Mg2Cd2Se2TeS (P1)

This crystal was modelled from MgCdSeTe (Cc) by replacing 50% of the Te by S in an ordered pattern.

How was it computed?
The geometry is from r2SCAN (our DFT code, 500 eV cutoff). Single-point runs followed with the hybrid HSE06 (VASP). Values from PBEsol (our DFT code) follow a separate relaxation.

Computing times, on virtual CPUs of a shared AMD EPYC server
Method | k-points | One run
r2SCAN (our DFT code) | 4×4×4 | 1.8 min on 1 CPU
PBEsol (our DFT code) | 4×4×4 | 65 s on 1 CPU
r2SCAN+D4 (our DFT code) | 4×4×4 | 48 s on 1 CPU
TASK (VASP) | 4×4×4 | not given
HSE06 (VASP) | 2×2×2 | not given
LC-ωPBE (VASP) | 2×2×2 | not given
One run is the wall time to compute the 8-atom cell from scratch, at fixed geometry with those k-points, plus any analysis of its bands, orbitals and charges, which differs between methods.

Spin-orbit coupling is left out of the properties listed below, though the crystal holds Te. The formation energy's elemental references include the S8 molecule.

What does the calculation predict?
Property | r2SCAN | HSE06 | PBEsol
Band gap (eV) | 2.03 | 2.43 | 1.42
Formation energy (eV/atom) | −1.054 | n/a | −0.838
Volume per atom (Å³) | 28.15 | n/a | 27.66
Mean static permittivity | 8.3 | n/a | 9.0
Bulk modulus (GPa) | n/a | n/a | 48

In r2SCAN the gap is direct; the valence edge is mainly Se p and Te p. LC-ωPBE typically makes a semiconductor's gap 4.5 eV too wide. The hybrid LC-ωPBE in the program VASP disagrees on the band gap, giving 7.02 eV. TASK in the program VASP disagrees on the band gap, giving 3.18 eV.

What is known of its stability?
At 0 K, r2SCAN finds no imaginary vibration at the zone centre. Its r2SCAN energy of mixing from MgCdSeTe and MgCdSeS in the Cc structure is +12 meV/atom.

Where are the atoms?
The crystal is triclinic (P1). Its primitive cell in extended XYZ format, in Å:
8
Lattice="4.304 -4.3044 0.009 4.3061 4.3065 -0.0092 -4.2934 -0.0139 6.0754" pbc="T T T"
Mg 4.497 -3.345 0.134
Mg 2.147 3.162 2.899
Se 0.181 3.278 4.548
Se 2.311 -3.27 1.525
Cd 2.354 -1.008 2.975
Cd 4.365 1.17 0.063
S 2.223 1.122 1.515
Te 0.061 -1.144 4.558